Relaxed structures: W2Se3S

Sheets with different numbers of (001) layers were taken from layered W2Se3S, stacked as in the bulk. Indices refer to the conventional cell of the ordered crystal (Cm). On the hexagonal axes of the simpler crystal in which Se and S aren't told apart, (001) is of the type {0001}. Each sheet stands free in vacuum, and its atoms and in-plane lattice relaxed.

W2Se3S (Cm), relaxed in PBE+D3(BJ):
{"group": "Cm", "cell": {"a": 11.256, "b": 6.499, "c": 7.344, "beta": 120.36}, "sites": [["S", "2a", 0.2543, 0.5, 0.7614], ["S", "2a", 0.4132, 0, 0.243], ["Se", "2a", 0.2445, 0, 0.7314], ["Se", "2a", 0.4234, 0.5, 0.2727], ["Se", "4b", 0.172, 0.2503, 0.2687], ["Se", "4b", 0.4965, 0.2489, 0.7354], ["W", "2a", 0.499, 0, 0.0022], ["W", "2a", 0.4991, 0.5, 0.0012], ["W", "4b", 0.2522, 0.2499, 0.0022]]}

A sheet of W2Se3S (Cm), 1 layer, relaxed in PBE+D3(BJ):
12
Lattice="6.5024 0.0006 0 -3.2505 5.6303 0 0 0 16.4303" pbc="T T F"
Se 4.875 0.938 6.522
Se 0.002 3.754 6.488
Se 3.25 3.753 6.522
S 1.628 0.94 6.694
W 0.015 0.009 8.216
W -1.61 2.824 8.214
W 1.611 2.807 8.215
W -0.014 5.622 8.215
S 0.002 3.755 9.736
Se 1.627 0.939 9.942
Se 4.875 0.937 9.908
Se 3.25 3.753 9.908

A sheet of W2Se3S (Cm), 2 layers, relaxed in PBE+D3(BJ):
24
Lattice="6.5004 0.0003 0 -3.2498 5.629 0 0 0 22.7681" pbc="T T F"
Se 4.874 0.938 6.512
Se 0.003 3.754 6.478
Se 3.249 3.752 6.512
S 1.627 0.939 6.685
W 0.013 0.008 8.207
W -1.608 2.824 8.202
W 1.61 2.808 8.205
W -0.013 5.619 8.205
S 0.002 3.754 9.73
Se 1.627 0.939 9.923
Se 4.873 0.942 9.896
Se 3.252 3.749 9.896
Se 3.217 5.61 12.847
Se 1.583 2.798 12.873
Se -0.035 5.601 12.873
S 4.844 2.797 13.037
W -0.051 1.849 14.563
W 3.23 1.865 14.557
W -1.674 4.66 14.563
W 1.605 4.679 14.565
S 3.219 5.611 16.086
Se 1.59 2.791 16.255
Se 4.839 2.794 16.288
Se -0.038 5.611 16.255
